Relaxed structures: Ac2PH2Br

One point defect at a time was put into Ac2PH2Br: P vacancy; Ac vacancy; O interstitial. The perfect cell has 24 atoms. Its lattice was held, and the atoms relaxed.

A neutral P vacancy in Ac2PH2Br (P-3m1), 24-atom cell, relaxed in r2SCAN:
{"group": "P-3m1", "cell": {"a": 8.593, "c": 8.46}, "sites": [["Ac", "2d", "1/3", "2/3", 0.2153], ["Ac", "6i", 0.1693, 0.3386, 0.7796], ["Br", "1b", 0, 0, 0.5], ["Br", "3f", 0, 0.5, 0.5], ["H", "2d", "1/3", "2/3", 0.7428], ["H", "6i", 0.1628, 0.3255, 0.2493], ["P", "3e", 0, 0.5, 0]]}

A neutral P vacancy in Ac2PH2Br (P-3m1), 24-atom cell, relaxed in PBEsol:
{"group": "P-3m1", "cell": {"a": 8.491, "c": 8.226}, "sites": [["Ac", "2d", "1/3", "2/3", 0.2196], ["Ac", "6i", 0.1695, 0.3391, 0.776], ["Br", "1b", 0, 0, 0.5], ["Br", "3f", 0, 0.5, 0.5], ["H", "2d", "1/3", "2/3", 0.7416], ["H", "6i", 0.1635, 0.327, 0.2487], ["P", "3e", 0, 0.5, 0]]}

A neutral Ac vacancy in Ac2PH2Br (P-3m1), 24-atom cell, relaxed in r2SCAN:
23
Lattice="0 0 8.4604 4.2964 -7.4416 0 4.2964 7.4416 0" pbc="T T T"
P 6.981 0.924 0.02
P 6.387 -3.694 0.12
H 2.012 1.145 1.19
H 4.305 5.117 1.19
Ac 4.374 2.429 1.855
Ac 4.384 -4.943 2.12
Ac 6.468 -1.334 2.12
H 4.542 -2.628 2.281
H 6.408 1.255 3.029
Br 2.365 3.589 4.221
Br 2.087 -3.35 4.301
Br 0.271 -0.163 4.313
Br 3.939 -0.142 4.301
Ac 6.352 1.288 5.719
H 4.384 -5.032 6.145
H 6.544 -1.291 6.145
H 4.216 2.521 6.282
Ac 4.368 -2.528 6.727
Ac 2.238 1.246 7.01
Ac 4.331 4.871 7.01
H 2.157 -1.251 7.126
P 4.863 0.095 8.395
P 6.64 3.173 8.395

A neutral Ac vacancy in Ac2PH2Br (P-3m1), 24-atom cell, relaxed in PBEsol:
23
Lattice="0 0 8.2262 4.2455 -7.3534 0 4.2455 7.3534 0" pbc="T T T"
P 6.927 0.897 0.041
P 6.296 -3.641 0.131
H 2.033 1.168 1.149
H 4.245 4.999 1.149
Ac 4.31 2.407 1.824
Ac 4.337 -4.887 2.105
Ac 6.396 -1.322 2.105
H 4.466 -2.585 2.265
H 6.361 1.224 2.929
Br 2.034 -3.299 4.132
Br 3.868 -0.121 4.132
Br 0.294 -0.176 4.222
Br 2.331 3.55 4.194
Ac 6.263 1.28 5.539
H 4.302 -4.974 5.948
H 6.453 -1.247 5.948
H 4.175 2.485 6.139
Ac 4.323 -2.502 6.476
Ac 2.194 1.235 6.778
Ac 4.268 4.827 6.778
H 2.172 -1.26 6.952
P 4.808 0.09 8.156
P 6.566 3.135 8.156

A neutral O interstitial in Ac2PH2Br (P-3m1), 24-atom cell, relaxed in r2SCAN:
{"group": "P3m1", "cell": {"a": 8.593, "c": 8.46}, "sites": [["Ac", "1b", "1/3", "2/3", 0.2113], ["Ac", "1c", "2/3", "1/3", 0.7772], ["Ac", "3d", 0.167, 0.3339, 0.7732], ["Ac", "3d", 0.3307, 0.1654, 0.2091], ["Br", "1a", 0, 0, 0.4911], ["Br", "3d", 0.0122, 0.5061, 0.5004], ["H", "1b", "1/3", "2/3", 0.7457], ["H", "1c", "2/3", "1/3", 0.3929], ["H", "3d", 0.1669, 0.3339, 0.2495], ["H", "3d", 0.3342, 0.1671, 0.7354], ["O", "1c", "2/3", "1/3", 0.2791], ["P", "1a", 0, 0, 0.9894], ["P", "3d", 0.5001, 0.0001, 0.9927]]}

A neutral O interstitial in Ac2PH2Br (P-3m1), 24-atom cell, relaxed in PBEsol:
{"group": "P3m1", "cell": {"a": 8.491, "c": 8.226}, "sites": [["Ac", "1a", 0, 0, 0.2262], ["Ac", "1b", "1/3", "2/3", 0.7867], ["Ac", "3d", 0.0004, 0.5002, 0.2299], ["Ac", "3d", 0.3358, 0.1679, 0.7883], ["Br", "1c", "2/3", "1/3", 0.5089], ["Br", "3d", 0.1732, 0.3464, 0.5001], ["H", "1a", 0, 0, 0.6007], ["H", "1b", "1/3", "2/3", 0.2534], ["H", "3d", 0.0005, 0.5002, 0.7502], ["H", "3d", 0.3323, 0.1662, 0.2655], ["O", "1a", 0, 0, 0.7194], ["P", "1c", "2/3", "1/3", 0.0109], ["P", "3d", 0.1667, 0.3334, 0.0081]]}
